Relaxed structures: SbTe5

In SbTe5, a fraction x of the Te atoms was replaced by Se. Every composition used one cell of 6 atoms with 5 of these sites, and the atoms and the lattice relaxed.

SbTe5 (P2/m), relaxed in r2SCAN+SOC (our DFT code):
{"group": "P2/m", "cell": {"a": 5.862, "b": 4.282, "c": 8.034, "beta": 94.47}, "sites": [["Sb", "1a", 0, 0, 0], ["Te", "1f", 0, 0.5, 0.5], ["Te", "2m", 0.2852, 0, 0.342], ["Te", "2n", 0.3298, 0.5, 0.8655]]}

SbTe5 (P2/m), relaxed in r2SCAN-L (VASP):
{"group": "P2/m", "cell": {"a": 5.852, "b": 4.271, "c": 8.105, "beta": 94.69}, "sites": [["Sb", "1a", 0, 0, 0], ["Te", "1f", 0, 0.5, 0.5], ["Te", "2m", 0.2808, 0, 0.3411], ["Te", "2n", 0.3303, 0.5, 0.8669]]}

SbTe3Se2 (Pm), relaxed in PBEsol (our DFT code):
{"group": "Pm", "cell": {"a": 5.48, "b": 4.123, "c": 7.527, "beta": 93.47}, "sites": [["Sb", "1a", 0.0146, 0, 0.0031], ["Se", "1a", 0.2867, 0, 0.3321], ["Se", "1b", 0.3378, 0.5, 0.8672], ["Te", "1a", 0.6909, 0, 0.6538], ["Te", "1b", 0.0056, 0.5, 0.496], ["Te", "1b", 0.6643, 0.5, 0.1478]]}

SbTe3Se2 (Pm), relaxed in LDA (CP2K):
{"group": "Pm", "cell": {"a": 5.385, "b": 4.148, "c": 7.549, "beta": 93.01}, "sites": [["Sb", "1a", 0.0144, 0, 0.0023], ["Se", "1a", 0.2927, 0, 0.3317], ["Se", "1b", 0.3365, 0.5, 0.864], ["Te", "1a", 0.6864, 0, 0.657], ["Te", "1b", 0.0068, 0.5, 0.4955], ["Te", "1b", 0.6632, 0.5, 0.1495]]}

SbTe2Se3 (Pm), relaxed in PBEsol (our DFT code):
{"group": "Pm", "cell": {"a": 5.608, "b": 4.002, "c": 7.201, "beta": 93.72}, "sites": [["Sb", "1a", 0.9916, 0, 0.0069], ["Se", "1a", 0.2782, 0, 0.3406], ["Se", "1a", 0.7187, 0, 0.6542], ["Se", "1b", 0.6726, 0.5, 0.1466], ["Te", "1b", 0.3411, 0.5, 0.854], ["Te", "1b", 0.9977, 0.5, 0.4977]]}

SbTe2Se3 (Pm), relaxed in r2SCAN+SOC (our DFT code):
{"group": "Pm", "cell": {"a": 5.709, "b": 4.031, "c": 7.534, "beta": 94.15}, "sites": [["Sb", "1a", 0.9925, 0, 0.006], ["Se", "1a", 0.2563, 0, 0.3411], ["Se", "1a", 0.7407, 0, 0.6632], ["Se", "1b", 0.6698, 0.5, 0.1282], ["Te", "1b", 0.343, 0.5, 0.8611], ["Te", "1b", 0.9977, 0.5, 0.5005]]}

SbTe2Se3 (Pm), relaxed in r2SCAN-L (VASP):
{"group": "Pm", "cell": {"a": 5.691, "b": 4.035, "c": 7.578, "beta": 94.0}, "sites": [["Sb", "1a", 0.9921, 0, 0.0045], ["Se", "1a", 0.2579, 0, 0.341], ["Se", "1a", 0.7426, 0, 0.665], ["Se", "1b", 0.6658, 0.5, 0.1284], ["Te", "1b", 0.3422, 0.5, 0.862], ["Te", "1b", 0.9993, 0.5, 0.4992]]}

SbTe2Se3 (Pm), relaxed in HSE06 (our DFT code) (doubtful: it relaxed to a cell whose proportions differ from the given one's by over 8%):
{"group": "Pm", "cell": {"a": 5.536, "b": 3.963, "c": 7.994, "beta": 93.46}, "sites": [["Sb", "1a", 0.9912, 0, 0.9962], ["Se", "1a", 0.241, 0, 0.3436], ["Se", "1a", 0.7628, 0, 0.6894], ["Se", "1b", 0.6539, 0.5, 0.1116], ["Te", "1b", 0.0044, 0.5, 0.5004], ["Te", "1b", 0.3467, 0.5, 0.8588]]}

SbTe2Se3 (Pm), relaxed in LDA (CP2K):
{"group": "Pm", "cell": {"a": 5.348, "b": 4.066, "c": 7.311, "beta": 92.28}, "sites": [["Sb", "1a", 0.9897, 0, 0.0097], ["Se", "1a", 0.2902, 0, 0.3337], ["Se", "1a", 0.712, 0, 0.6582], ["Se", "1b", 0.6624, 0.5, 0.1508], ["Te", "1b", 0.0002, 0.5, 0.4975], ["Te", "1b", 0.3456, 0.5, 0.8502]]}

SbTeSe4 (P2/m), relaxed in PBEsol (our DFT code):
{"group": "P2/m", "cell": {"a": 5.363, "b": 3.96, "c": 7.179, "beta": 94.4}, "sites": [["Sb", "1a", 0, 0, 0], ["Se", "2m", 0.2924, 0, 0.3439], ["Se", "2n", 0.3374, 0.5, 0.8642], ["Te", "1f", 0, 0.5, 0.5]]}

SbTeSe4 (P2/m), relaxed in LDA (CP2K):
{"group": "P2/m", "cell": {"a": 5.212, "b": 3.986, "c": 7.213, "beta": 93.5}, "sites": [["Sb", "1a", 0, 0, 0], ["Se", "2m", 0.2996, 0, 0.3404], ["Se", "2n", 0.3415, 0.5, 0.8616], ["Te", "1f", 0, 0.5, 0.5]]}

SbSe5 (P2/m), unstable to distortion according to a learned potential, relaxed in r2SCAN (our DFT code):
{"group": "P2/m", "cell": {"a": 5.408, "b": 3.877, "c": 7.308, "beta": 94.61}, "sites": [["Sb", "1a", 0, 0, 0], ["Se", "1f", 0, 0.5, 0.5], ["Se", "2m", 0.2565, 0, 0.351], ["Se", "2n", 0.3463, 0.5, 0.8738]]}

SbSe5 (P2/m), unstable to distortion according to a learned potential, relaxed in PBEsol (our DFT code):
{"group": "P2/m", "cell": {"a": 5.292, "b": 3.867, "c": 7.012, "beta": 93.85}, "sites": [["Sb", "1a", 0, 0, 0], ["Se", "1f", 0, 0.5, 0.5], ["Se", "2m", 0.2774, 0, 0.3546], ["Se", "2n", 0.3485, 0.5, 0.8619]]}

SbSe5 (P2/m), unstable to distortion according to a learned potential, relaxed in r2SCAN+SOC (our DFT code):
{"group": "P2/m", "cell": {"a": 5.409, "b": 3.878, "c": 7.309, "beta": 94.6}, "sites": [["Sb", "1a", 0, 0, 0], ["Se", "1f", 0, 0.5, 0.5], ["Se", "2m", 0.2569, 0, 0.351], ["Se", "2n", 0.3464, 0.5, 0.8737]]}

SbSe5 (P2/m), unstable to distortion according to a learned potential, relaxed in r2SCAN-L (VASP):
{"group": "P2/m", "cell": {"a": 5.413, "b": 3.89, "c": 7.323, "beta": 94.64}, "sites": [["Sb", "1a", 0, 0, 0], ["Se", "1f", 0, 0.5, 0.5], ["Se", "2m", 0.2593, 0, 0.3508], ["Se", "2n", 0.3456, 0.5, 0.8727]]}

SbSe5 (P2/m), unstable to distortion according to a learned potential, relaxed in HSE06 (our DFT code):
{"group": "P2/m", "cell": {"a": 5.353, "b": 3.855, "c": 7.33, "beta": 94.26}, "sites": [["Sb", "1a", 0, 0, 0], ["Se", "1f", 0, 0.5, 0.5], ["Se", "2m", 0.2512, 0, 0.3483], ["Se", "2n", 0.348, 0.5, 0.8751]]}

SbSe5 (P2/m), unstable to distortion according to a learned potential, relaxed in LDA (CP2K):
{"group": "P2/m", "cell": {"a": 5.203, "b": 3.878, "c": 6.973, "beta": 93.41}, "sites": [["Sb", "1a", 0, 0, 0], ["Se", "1f", 0, 0.5, 0.5], ["Se", "2m", 0.2835, 0, 0.3539], ["Se", "2n", 0.3493, 0.5, 0.8587]]}
